Relaxed structures: ReO3

Biaxial strain was applied to ReO3 in the (111) plane. Positive strain is tensile. The atoms and the rest of the lattice relaxed, so that the only stress is the imposed one.

ReO3 (Pm-3m), relaxed in AM05 (Quantum ESPRESSO):
{"group": "Pm-3m", "cell": {"a": 3.746}, "sites": [["O", "3d", 0, 0, 0.5], ["Re", "1a", 0, 0, 0]]}

ReO3 (Pm-3m), -1% biaxial strain in the (111) plane, relaxed in PBEsol (our DFT code):
{"group": "R-3m", "cell": {"a": 5.246, "c": 6.568}, "sites": [["O", "9d", 0, 0.5, 0.5], ["Re", "3a", 0, 0, 0]]}

ReO3 (Pm-3m), -1% biaxial strain in the (111) plane, relaxed in AM05 (Quantum ESPRESSO):
{"group": "R-3m", "cell": {"a": 5.244, "c": 6.565}, "sites": [["O", "9d", 0, 0.5, 0.5], ["Re", "3a", 0, 0, 0]]}

ReO3 (Pm-3m), -1% biaxial strain in the (111) plane, relaxed in r2SCAN (our DFT code):
{"group": "R-3m", "cell": {"a": 5.245, "c": 6.566}, "sites": [["O", "9d", 0, 0.5, 0.5], ["Re", "3a", 0, 0, 0]]}

ReO3 (Pm-3m), -1% biaxial strain in the (111) plane, relaxed in LDA (SIESTA):
{"group": "R-3m", "cell": {"a": 5.223, "c": 6.543}, "sites": [["O", "9d", 0, 0.5, 0.5], ["Re", "3a", 0, 0, 0]]}

ReO3 (Pm-3m), -2% biaxial strain in the (111) plane, relaxed in PBEsol (our DFT code):
{"group": "R-3m", "cell": {"a": 5.193, "c": 6.647}, "sites": [["O", "9d", 0, 0.5, 0.5], ["Re", "3a", 0, 0, 0]]}

ReO3 (Pm-3m), -2% biaxial strain in the (111) plane, relaxed in AM05 (Quantum ESPRESSO):
{"group": "R-3m", "cell": {"a": 5.191, "c": 6.644}, "sites": [["O", "9d", 0, 0.5, 0.5], ["Re", "3a", 0, 0, 0]]}

ReO3 (Pm-3m), -2% biaxial strain in the (111) plane, relaxed in r2SCAN (our DFT code):
{"group": "R-3m", "cell": {"a": 5.192, "c": 6.644}, "sites": [["O", "9d", 0, 0.5, 0.5], ["Re", "3a", 0, 0, 0]]}

ReO3 (Pm-3m), -3% biaxial strain in the (111) plane, relaxed in PBEsol (our DFT code):
{"group": "R-3m", "cell": {"a": 5.14, "c": 6.726}, "sites": [["O", "9d", 0, 0.5, 0.5], ["Re", "3a", 0, 0, 0]]}

ReO3 (Pm-3m), -3% biaxial strain in the (111) plane, relaxed in AM05 (Quantum ESPRESSO):
{"group": "R-3m", "cell": {"a": 5.138, "c": 6.722}, "sites": [["O", "9d", 0, 0.5, 0.5], ["Re", "3a", 0, 0, 0]]}

ReO3 (Pm-3m), -3% biaxial strain in the (111) plane, relaxed in r2SCAN (our DFT code):
{"group": "R-3m", "cell": {"a": 5.139, "c": 6.721}, "sites": [["O", "9d", 0, 0.5, 0.5], ["Re", "3a", 0, 0, 0]]}

ReO3 (Pm-3m), -3% biaxial strain in the (111) plane, other dimensions held, relaxed in PBEsol (our DFT code):
{"group": "R-3m", "cell": {"a": 5.14, "c": 6.49}, "sites": [["O", "9d", 0, 0.5, 0.5], ["Re", "3a", 0, 0, 0]]}

ReO3 (Pm-3m), -3% biaxial strain in the (111) plane, other dimensions held, relaxed in AM05 (Quantum ESPRESSO):
{"group": "R-3m", "cell": {"a": 5.138, "c": 6.488}, "sites": [["O", "9d", 0, 0.5, 0.5], ["Re", "3a", 0, 0, 0]]}

ReO3 (Pm-3m), -3% biaxial strain in the (111) plane, other dimensions held, relaxed in r2SCAN (our DFT code):
{"group": "R-3m", "cell": {"a": 5.139, "c": 6.489}, "sites": [["O", "9d", 0, 0.5, 0.5], ["Re", "3a", 0, 0, 0]]}
